Trigonal NaLi5Bi2 from first principles

NaLi5Bi2 was built from Na3Sb (P63/mmc) by replacing 83.3% of the Na by Li in an ordered pattern, then replacing Sb by Bi.

Method
Structure relaxed by PBEsol in the program GPAW. Also run on that structure: G0W0@PBE (VASP). Relaxed separately: the machine-learned potential PET-OMat-S+D3(BJ) and r2SCAN (GPAW).

Computing times, on virtual CPUs of a shared Intel Xeon server
Method | k-points | One run
PBEsol (GPAW) | 7×7×3 | 64 s on 2 CPUs
r2SCAN (GPAW) | 7×7×3 | 2.9 min on 2 CPUs
HSE06 (VASP) | 4×4×2 | not given
G0W0@PBE (VASP) | 3×3×2 | not given
PET-OMat-S+D3(BJ) | n/a | under 1 s on 1 CPU
One run is the wall time to compute the 8-atom cell from scratch, at fixed geometry with those k-points, plus any analysis of its bands, orbitals and charges, which differs between methods.

The G0W0@PBE gap is rough, as its k-mesh is coarse. Spin-orbit coupling is left out of the properties listed below, though the crystal holds Bi.

Structure
The crystal is trigonal, P3m1 (No. 156), with a = 4.835 Å, c = 8.857 Å. Its sites are Li 1b (1/3, 2/3, 0.918), 1a (0, 0, 0.210), 1a (0, 0, 0.768), 1b (1/3, 2/3, 0.599), 1c (2/3, 1/3, 0.086); Na 1c (2/3, 1/3, 0.416); Bi 1c (2/3, 1/3, 0.763), 1b (1/3, 2/3, 0.239).

Properties
Property | PBEsol | G0W0@PBE | PET-OMat-S+D3(BJ) | r2SCAN
Band gap (eV) | 0.52 | 1.03 | n/a | 0.94
Formation energy (eV/atom) | −0.510 | n/a | −0.503 | n/a
Volume per atom (Å³) | 22.41 | n/a | 21.14 | 22.87
Bulk modulus (GPa) | 25 | n/a | 27 | 24
Harmonic-mean hole mass (m_e) | 0.20 | n/a | n/a | n/a
Shear modulus (GPa) | 18 | n/a | 21 | 19
Debye temperature from elasticity (K) | 237 | n/a | 250 | 243
Highest TO phonon at Γ (cm⁻¹) | 366 | n/a | 383 | 366

In PBEsol the gap is nearly direct; the valence edge is mainly Bi p; the conduction edge is mainly Li p.

Stability
At 0 K, PBEsol finds no imaginary vibration at the zone centre.